Hexagonal HfCoGe from first principles

This crystal was modelled from HfPtGe (Pnma) by relaxing it anew from a structure of space group P-62m, then replacing Pt by Co.

Method
VASP relaxed the cell in r2SCAN, with PBE PAW potentials (Co, Ge_d, Hf_pv), a 500 eV cutoff, Gaussian smearing of 0.1 eV. A copy was also relaxed with PBEsol (GPAW) and the machine-learned potential SevenNet-l3i5.

Computing times, on virtual CPUs of a shared AMD EPYC server
Method | k-points | One run
r2SCAN (VASP) | 6×6×9 | not given
r2SCAN (GPAW) | 6×6×9 | 5.6 min on 8 CPUs
PBEsol (GPAW) | 6×6×9 | 1.7 min on 8 CPUs
SevenNet-l3i5 | n/a | under 1 s on 1 CPU
PBEsol+DMFT (w2dynamics) | 10×6×6 | not given
One run is the wall time to compute the 9-atom cell from scratch, at fixed geometry with those k-points, plus any analysis of its bands, orbitals and charges, which differs between methods. DMFT's k-points and times are for primitive cells, which can have fewer atoms, and one run covers its bands and all the iterations of its loop.

r2SCAN tends to overstate a metal's moments. The density of states is a broadened average over interpolated bands, and can be 20% or more from the value at the Fermi level itself. The spins were started parallel, and another order may lie lower.

Structure
The crystal is hexagonal (P-62m). Its primitive cell in fractional coordinates:
a, b, c = 6.524, 6.524, 3.703 Å; α, β, γ = 90°, 90°, 120°
Ge 0 0 0
Ge 0.3333 0.6667 0.5
Ge 0.6667 0.3333 0.5
Hf 0.414 0 0
Hf 0.586 0.586 0
Hf 0 0.414 0
Co 0.7528 0 0.5
Co 0.2472 0.2472 0.5
Co 0 0.7528 0.5

Properties
Formation energy (eV/atom): r2SCAN gives −0.633, PBEsol gives −0.699, SevenNet-l3i5 gives −0.663
Spin moment per atom (μB): r2SCAN gives 0.39, PBEsol gives 0.07
Volume per atom (Å³): r2SCAN gives 15.17, PBEsol gives 14.74, SevenNet-l3i5 gives 15.21
Bulk modulus (GPa): SevenNet-l3i5 gives 167
Density of states within 0.4 eV of E_F (states/eV per atom): r2SCAN gives 0.42, PBEsol gives 0.64

It has no band gap in r2SCAN, and the states at the Fermi level are mainly Co d and Hf d. Dynamical mean-field theory (PBEsol+DMFT in w2dynamics; U = 7.3 eV and J = 0.88 eV on Co d) describes the paramagnet at 600 K. Such results depend on U and J. The paramagnet is a Fermi liquid. It has a mass enhancement of 1.7 and no large unscreened d moment.

Stability
At 0 K, SevenNet-l3i5 finds no imaginary vibration in a supercell of 72 atoms.